Relaxed structures: Zn3S2Se

In Zn3S2Se, every Zn atom was replaced by Mg or Cd. Each began in the structure of Zn3S2Se, and the atoms and the lattice relaxed within its symmetry.

Zn3S2Se (I-4m2), relaxed in PBEsol (VASP):
{"group": "I-4m2", "cell": {"a": 3.856, "c": 16.342}, "sites": [["S", "4f", 0, 0.5, 0.0803], ["Se", "2d", 0, 0.5, 0.75], ["Zn", "2a", 0, 0, 0], ["Zn", "4e", 0, 0, 0.3394]]}

Zn3S2Se (I-4m2), relaxed in PBEsol+D3 (SIESTA):
{"group": "I-4m2", "cell": {"a": 3.812, "c": 16.148}, "sites": [["S", "4f", 0, 0.5, 0.08], ["Se", "2d", 0, 0.5, 0.75], ["Zn", "2a", 0, 0, 0], ["Zn", "4e", 0, 0, 0.3404]]}

Mg3S2Se (I-4m2), relaxed in PBEsol (VASP):
{"group": "I-4m2", "cell": {"a": 4.066, "c": 17.188}, "sites": [["Mg", "2a", 0, 0, 0], ["Mg", "4e", 0, 0, 0.3395], ["S", "4f", 0, 0.5, 0.08], ["Se", "2d", 0, 0.5, 0.75]]}

Cd3S2Se (I-4m2), relaxed in PBEsol (VASP):
{"group": "I-4m2", "cell": {"a": 4.187, "c": 17.733}, "sites": [["Cd", "2a", 0, 0, 0], ["Cd", "4e", 0, 0, 0.3389], ["S", "4f", 0, 0.5, 0.0805], ["Se", "2d", 0, 0.5, 0.75]]}

Cd3S2Se (I-4m2), relaxed in PBEsol+D3 (SIESTA):
{"group": "I-4m2", "cell": {"a": 4.13, "c": 17.46}, "sites": [["Cd", "2a", 0, 0, 0], ["Cd", "4e", 0, 0, 0.3393], ["S", "4f", 0, 0.5, 0.0804], ["Se", "2d", 0, 0.5, 0.75]]}
